Relaxed structures: CaInAlF6

In CaInAlF6, every Ca atom was replaced by Sr, Ba or Pb. Each began in the structure of CaInAlF6, and the atoms and the lattice relaxed within its symmetry.

CaInAlF6 (P312), relaxed in PBEsol (GPAW):
{"group": "P312", "cell": {"a": 5.58, "c": 5.579}, "sites": [["Al", "1a", 0, 0, 0], ["Ca", "1c", "1/3", "2/3", 0], ["F", "6l", 0.0163, 0.2789, 0.8135], ["In", "1f", "2/3", "1/3", 0.5]]}

CaInAlF6 (P312), relaxed in rMS-RPBEl (VASP):
{"group": "P312", "cell": {"a": 5.7, "c": 5.925}, "sites": [["Al", "1a", 0, 0, 0], ["Ca", "1c", "1/3", "2/3", 0], ["F", "6l", 0.0166, 0.2748, 0.8231], ["In", "1f", "2/3", "1/3", 0.5]]}

CaInAlF6 (P312), relaxed in vdW-DF-C09 (SIESTA):
{"group": "P312", "cell": {"a": 5.616, "c": 5.447}, "sites": [["Al", "1a", 0, 0, 0], ["Ca", "1c", "1/3", "2/3", 0], ["F", "6l", 0.0194, 0.2805, 0.8066], ["In", "1f", "2/3", "1/3", 0.5]]}

SrInAlF6 (P312), relaxed in PBEsol (GPAW):
{"group": "P312", "cell": {"a": 5.822, "c": 5.373}, "sites": [["Al", "1a", 0, 0, 0], ["F", "6l", 0.0069, 0.2634, 0.806], ["In", "1f", "2/3", "1/3", 0.5], ["Sr", "1c", "1/3", "2/3", 0]]}

SrInAlF6 (P312), relaxed in rMS-RPBEl (VASP):
{"group": "P312", "cell": {"a": 5.939, "c": 5.783}, "sites": [["Al", "1a", 0, 0, 0], ["F", "6l", 0.0082, 0.2603, 0.8183], ["In", "1f", "2/3", "1/3", 0.5], ["Sr", "1c", "1/3", "2/3", 0]]}

BaInAlF6 (P312), unstable to distortion according to a learned potential, relaxed in PBEsol (GPAW):
{"group": "P312", "cell": {"a": 6.071, "c": 5.23}, "sites": [["Al", "1a", 0, 0, 0], ["Ba", "1c", "1/3", "2/3", 0], ["F", "6l", 0.2509, 0.003, 0.7999], ["In", "1f", "2/3", "1/3", 0.5]]}

BaInAlF6 (P312), unstable to distortion according to a learned potential, relaxed in rMS-RPBEl (VASP) (doubtful: it relaxed to a cell whose proportions differ from the given one's by over 8%):
{"group": "P312", "cell": {"a": 6.176, "c": 5.673}, "sites": [["Al", "1a", 0, 0, 0], ["Ba", "1c", "1/3", "2/3", 0], ["F", "6l", 0.0007, 0.2469, 0.8143], ["In", "1f", "2/3", "1/3", 0.5]]}

PbInAlF6 (P312), unstable to distortion according to a learned potential, relaxed in PBEsol (GPAW):
{"group": "P312", "cell": {"a": 5.881, "c": 5.323}, "sites": [["Al", "1a", 0, 0, 0], ["F", "6l", 0.0051, 0.2595, 0.8029], ["In", "1f", "2/3", "1/3", 0.5], ["Pb", "1c", "1/3", "2/3", 0]]}

PbInAlF6 (P312), unstable to distortion according to a learned potential, relaxed in rMS-RPBEl (VASP) (doubtful: it relaxed to a cell whose proportions differ from the given one's by over 8%):
{"group": "P312", "cell": {"a": 5.982, "c": 5.771}, "sites": [["Al", "1a", 0, 0, 0], ["F", "6l", 0.0068, 0.2573, 0.8169], ["In", "1f", "2/3", "1/3", 0.5], ["Pb", "1c", "1/3", "2/3", 0]]}

PbInAlF6 (P312), unstable to distortion according to a learned potential, relaxed in vdW-DF-C09 (SIESTA):
{"group": "P312", "cell": {"a": 5.948, "c": 5.044}, "sites": [["Al", "1a", 0, 0, 0], ["F", "6l", 0.0076, 0.2598, 0.7901], ["In", "1f", "2/3", "1/3", 0.5], ["Pb", "1c", "1/3", "2/3", 0]]}

SrInAlF6 (P312), held on the lattice of CaInAlF6, relaxed in r2SCAN (VASP):
{"group": "P312", "cell": {"a": 5.589, "c": 5.58}, "sites": [["Al", "1a", 0, 0, 0], ["F", "6l", 0.265, 0.0053, 0.8109], ["In", "1f", "2/3", "1/3", 0.5], ["Sr", "1c", "1/3", "2/3", 0]]}

SrInAlF6 (P312), held on the lattice of CaInAlF6, relaxed in PBEsol (GPAW):
{"group": "P312", "cell": {"a": 5.58, "c": 5.579}, "sites": [["Al", "1a", 0, 0, 0], ["F", "6l", 0.2672, 0.0041, 0.8089], ["In", "1f", "2/3", "1/3", 0.5], ["Sr", "1c", "1/3", "2/3", 0]]}

SrInAlF6 (P312), held on the lattice of CaInAlF6, relaxed in rMS-RPBEl (VASP):
{"group": "P312", "cell": {"a": 5.701, "c": 5.927}, "sites": [["Al", "1a", 0, 0, 0], ["F", "6l", 0.2625, 0.002, 0.8194], ["In", "1f", "2/3", "1/3", 0.5], ["Sr", "1c", "1/3", "2/3", 0]]}
